Relaxed structures: MgCr6Al2GaAs3

Biaxial strain was applied to MgCr6Al2GaAs3 in the (0001) plane. Positive strain is tensile. Indices refer to the conventional cell of the ordered crystal (P-6m2). The atoms and the rest of the lattice relaxed, so that the only stress is the imposed one.

MgCr6Al2GaAs3 (P-6m2), relaxed in PBE (VASP):
{"group": "P-6m2", "cell": {"a": 5.002, "c": 8.48}, "sites": [["Al", "1c", "1/3", "2/3", 0], ["Al", "1f", "2/3", "1/3", 0.5], ["As", "1e", "2/3", "1/3", 0], ["As", "2g", 0, 0, 0.3341], ["Cr", "6n", 0.003, 0.5015, 0.2465], ["Ga", "1d", "1/3", "2/3", 0.5], ["Mg", "1a", 0, 0, 0]]}

MgCr6Al2GaAs3 (P-6m2), -1% biaxial strain in the (0001) plane, relaxed in PBE (VASP):
{"group": "P-6m2", "cell": {"a": 4.952, "c": 8.516}, "sites": [["Al", "1c", "1/3", "2/3", 0], ["Al", "1f", "2/3", "1/3", 0.5], ["As", "1e", "2/3", "1/3", 0], ["As", "2g", 0, 0, 0.3346], ["Cr", "6n", 0.0028, 0.5014, 0.2464], ["Ga", "1d", "1/3", "2/3", 0.5], ["Mg", "1a", 0, 0, 0]]}

MgCr6Al2GaAs3 (P-6m2), -0.5% biaxial strain in the (0001) plane, relaxed in PBE (VASP):
{"group": "P-6m2", "cell": {"a": 4.977, "c": 8.498}, "sites": [["Al", "1c", "1/3", "2/3", 0], ["Al", "1f", "2/3", "1/3", 0.5], ["As", "1e", "2/3", "1/3", 0], ["As", "2g", 0, 0, 0.3343], ["Cr", "6n", 0.0029, 0.5015, 0.2465], ["Ga", "1d", "1/3", "2/3", 0.5], ["Mg", "1a", 0, 0, 0]]}

MgCr6Al2GaAs3 (P-6m2), +0.5% biaxial strain in the (0001) plane, relaxed in PBE (VASP):
{"group": "P-6m2", "cell": {"a": 5.027, "c": 8.463}, "sites": [["Al", "1c", "1/3", "2/3", 0], ["Al", "1f", "2/3", "1/3", 0.5], ["As", "1e", "2/3", "1/3", 0], ["As", "2g", 0, 0, 0.3338], ["Cr", "6n", 0.0031, 0.5016, 0.2466], ["Ga", "1d", "1/3", "2/3", 0.5], ["Mg", "1a", 0, 0, 0]]}

MgCr6Al2GaAs3 (P-6m2), +1% biaxial strain in the (0001) plane, relaxed in PBE (VASP):
{"group": "P-6m2", "cell": {"a": 5.052, "c": 8.446}, "sites": [["Al", "1c", "1/3", "2/3", 0], ["Al", "1f", "2/3", "1/3", 0.5], ["As", "1e", "2/3", "1/3", 0], ["As", "2g", 0, 0, 0.3335], ["Cr", "6n", 0.0032, 0.5016, 0.2466], ["Ga", "1d", "1/3", "2/3", 0.5], ["Mg", "1a", 0, 0, 0]]}

MgCr6Al2GaAs3 (P-6m2), +1% biaxial strain in the (0001) plane, other dimensions held, relaxed in PBE (VASP):
{"group": "P-6m2", "cell": {"a": 5.052, "c": 8.48}, "sites": [["Al", "1c", "1/3", "2/3", 0], ["Al", "1f", "2/3", "1/3", 0.5], ["As", "1e", "2/3", "1/3", 0], ["As", "2g", 0, 0, 0.3332], ["Cr", "6n", 0.0033, 0.5017, 0.2466], ["Ga", "1d", "1/3", "2/3", 0.5], ["Mg", "1a", 0, 0, 0]]}
